Relaxed structures: TaNb2CN2

Hydrostatic pressure was applied to TaNb2CN2. The atoms and the lattice relaxed at each pressure.

TaNb2CN2 (C2/m), unstable to distortion according to a learned potential, relaxed in PBEsol (SIESTA):
{"group": "C2/m", "cell": {"a": 16.313, "b": 3.116, "c": 5.392, "beta": 109.29}, "sites": [["C", "4i", 0.2496, 0.5, 0.2552], ["N", "4i", 0.0835, 0, 0.9189], ["N", "4i", 0.0845, 0.5, 0.4158], ["Nb", "2b", 0, 0.5, 0], ["Nb", "2c", 0, 0, 0.5], ["Nb", "4i", 0.1701, 0.5, 0.8379], ["Ta", "4i", 0.1683, 0, 0.3331]]}

TaNb2CN2 (C2/m), at 4 GPa, relaxed in PBE (VASP):
{"group": "C2/m", "cell": {"a": 16.345, "b": 3.121, "c": 5.399, "beta": 109.27}, "sites": [["C", "4i", 0.25, 0.5, 0.2548], ["N", "4i", 0.0833, 0, 0.918], ["N", "4i", 0.0844, 0.5, 0.4159], ["Nb", "2b", 0, 0.5, 0], ["Nb", "2c", 0, 0, 0.5], ["Nb", "4i", 0.1703, 0.5, 0.8387], ["Ta", "4i", 0.1684, 0, 0.3326]]}

TaNb2CN2 (C2/m), at 4 GPa, relaxed in PBEsol (SIESTA):
{"group": "C2/m", "cell": {"a": 16.241, "b": 3.105, "c": 5.371, "beta": 109.3}, "sites": [["C", "4i", 0.2496, 0.5, 0.2549], ["N", "4i", 0.0834, 0, 0.9189], ["N", "4i", 0.0844, 0.5, 0.4157], ["Nb", "2b", 0, 0.5, 0], ["Nb", "2c", 0, 0, 0.5], ["Nb", "4i", 0.1699, 0.5, 0.8376], ["Ta", "4i", 0.1682, 0, 0.3333]]}

TaNb2CN2 (C2/m), at 8 GPa, relaxed in PBE (VASP):
{"group": "C2/m", "cell": {"a": 16.267, "b": 3.111, "c": 5.377, "beta": 109.27}, "sites": [["C", "4i", 0.2499, 0.5, 0.2544], ["N", "4i", 0.0832, 0, 0.918], ["N", "4i", 0.0842, 0.5, 0.416], ["Nb", "2b", 0, 0.5, 0], ["Nb", "2c", 0, 0, 0.5], ["Nb", "4i", 0.17, 0.5, 0.8381], ["Ta", "4i", 0.1683, 0, 0.3331]]}

TaNb2CN2 (C2/m), at 8 GPa, relaxed in PBEsol (SIESTA):
{"group": "C2/m", "cell": {"a": 16.176, "b": 3.093, "c": 5.351, "beta": 109.32}, "sites": [["C", "4i", 0.2496, 0.5, 0.2445], ["N", "4i", 0.0834, 0, 0.2482], ["N", "4i", 0.0844, 0.5, 0.753], ["Nb", "2b", 0, 0.5, 0], ["Nb", "2c", 0, 0, 0.5], ["Nb", "4i", 0.1697, 0.5, 0.5021], ["Ta", "4i", 0.1681, 0, 0.0031]]}

TaNb2CN2 (C2/m), at 12 GPa, relaxed in PBE (VASP):
{"group": "C2/m", "cell": {"a": 16.198, "b": 3.1, "c": 5.357, "beta": 109.26}, "sites": [["C", "4i", 0.2499, 0.5, 0.2542], ["N", "4i", 0.0832, 0, 0.9179], ["N", "4i", 0.0841, 0.5, 0.4161], ["Nb", "2b", 0, 0.5, 0], ["Nb", "2c", 0, 0, 0.5], ["Nb", "4i", 0.1698, 0.5, 0.838], ["Ta", "4i", 0.1682, 0, 0.3331]]}

TaNb2CN2 (C2/m), at 12 GPa, relaxed in PBEsol (SIESTA):
{"group": "C2/m", "cell": {"a": 16.112, "b": 3.083, "c": 5.333, "beta": 109.32}, "sites": [["C", "4i", 0.2497, 0.5, 0.2547], ["N", "4i", 0.0834, 0, 0.9185], ["N", "4i", 0.0843, 0.5, 0.4158], ["Nb", "2b", 0, 0.5, 0], ["Nb", "2c", 0, 0, 0.5], ["Nb", "4i", 0.1695, 0.5, 0.8372], ["Ta", "4i", 0.168, 0, 0.3332]]}
